Relaxed structures: HfTiSi4

The amount of Al in HfTiSi4 was varied, by putting it in place of one Si atom (site 3 of 4) in cells of 30, 12 and 6 atoms. In each cell the atoms and the lattice relaxed.

Al substituting for Si (site 3 of 4) in HfTiSi4 (Amm2), 5% Al, relaxed in PBE (VASP):
30
Lattice="-3.6231 7.2559 0 -7.2486 -3.6291 0 3.6243 1.8146 7.0486" pbc="T T T"
Si -7.248 -1.815 0.695
Si -3.608 -1.807 0.677
Si -7.252 1.811 0.721
Si -3.64 1.806 0.677
Si -3.62 5.444 0.721
Hf -5.431 -0.005 1.487
Hf -1.817 0.004 1.487
Hf -5.436 3.628 1.48
Hf -1.815 3.593 1.458
Hf -9.056 3.662 1.458
Si -5.438 -1.812 3.605
Si -3.624 0 3.61
Si -0.009 0.009 3.607
Si -5.431 1.816 3.605
Si -1.81 1.811 3.605
Si -7.24 3.638 3.605
Si -3.632 3.617 3.605
Si 0.009 3.619 3.607
Si -5.44 5.439 3.605
Al -1.811 5.442 3.624
Ti -3.626 -1.814 5.6
Ti -3.622 1.813 5.6
Ti 0 1.814 5.601
Ti -3.67 5.442 5.631
Ti 0.047 5.442 5.631
Si -1.821 3.654 6.118
Si -1.802 7.23 6.118
Si -1.818 0.006 6.158
Si -5.436 3.628 6.174
Si 1.818 3.622 6.158

Al substituting for Si (site 3 of 4) in HfTiSi4 (Amm2), 12.5% Al, relaxed in PBE (VASP):
12
Lattice="3.6402 3.6507 0.0006 -3.6402 3.6507 0.0006 0 -1.8242 7.0149" pbc="T T T"
Si -0.034 1.824 0.707
Si 0.034 5.475 0.707
Hf 1.82 3.61 1.441
Hf -1.82 3.689 1.437
Si -0.002 0 3.583
Al -1.82 1.827 3.609
Si 1.82 1.824 3.592
Si 0.002 3.651 3.584
Ti 0.053 1.827 5.616
Ti -0.053 5.478 5.616
Si -1.82 3.609 6.132
Si 1.82 3.7 6.072

Al substituting for Si (site 3 of 4) in HfTiSi4 (Amm2), 25% Al, relaxed in PBE (VASP):
6
Lattice="0 -3.6884 0 3.6546 0 0 0 1.8442 7.0087" pbc="T T T"
Si 0 -1.844 0.727
Hf 1.827 0 1.397
Al 1.827 -1.844 3.604
Si 0 0 3.571
Ti 0 -1.844 5.653
Si 1.827 0 6.074
